Relaxed structures: ZnS

Films of ZnS with (10-10) faces were cut to different thicknesses. Each has the bulk's composition, and bare surfaces. The in-plane lattice was held at the bulk's, and all atoms relaxed.

The (10-10) surface of ZnS (P63mc), 6.6 Å film, relaxed in PBEsol (GPAW):
8
Lattice="3.7812 0 0 0 6.205 0 0 0 17.3708" pbc="T T F"
S 1.891 5.418 6.312
Zn 1.891 3.343 7.058
Zn 0 6.072 7.426
S 0 2.232 7.654
S 0 5.334 9.717
Zn 0 2.969 9.945
Zn 1.891 0.24 10.313
S 1.891 2.315 11.058

The (10-10) surface of ZnS (P63mc), 9.8 Å film, relaxed in PBEsol (GPAW):
12
Lattice="3.7812 0 0 0 6.205 0 0 0 20.649" pbc="T T F"
S 1.891 5.464 6.326
Zn 1.891 3.382 7.033
Zn 0 6.091 7.465
S 0 2.258 7.622
S 0 5.365 9.722
Zn 0 3.036 9.849
Zn 1.891 6.138 10.8
S 1.891 2.262 10.927
S 1.891 5.36 13.027
Zn 1.891 2.989 13.184
Zn 0 0.28 13.616
S 0 2.361 14.323

The (10-10) surface of ZnS (P63mc), 13.1 Å film, relaxed in PBEsol (GPAW):
16
Lattice="3.7812 0 0 0 6.205 0 0 0 23.9271" pbc="T T F"
S 1.891 5.485 6.331
Zn 1.891 3.4 7.025
Zn 0 6.104 7.476
S 0 2.274 7.611
S 0 5.386 9.733
Zn 0 3.063 9.829
Zn 1.891 6.145 10.832
S 1.891 2.269 10.899
S 1.891 5.371 13.028
Zn 1.891 3.042 13.095
Zn 0 6.166 14.098
S 0 2.283 14.194
S 0 5.377 16.316
Zn 0 3.002 16.451
Zn 1.891 0.298 16.902
S 1.891 2.383 17.596
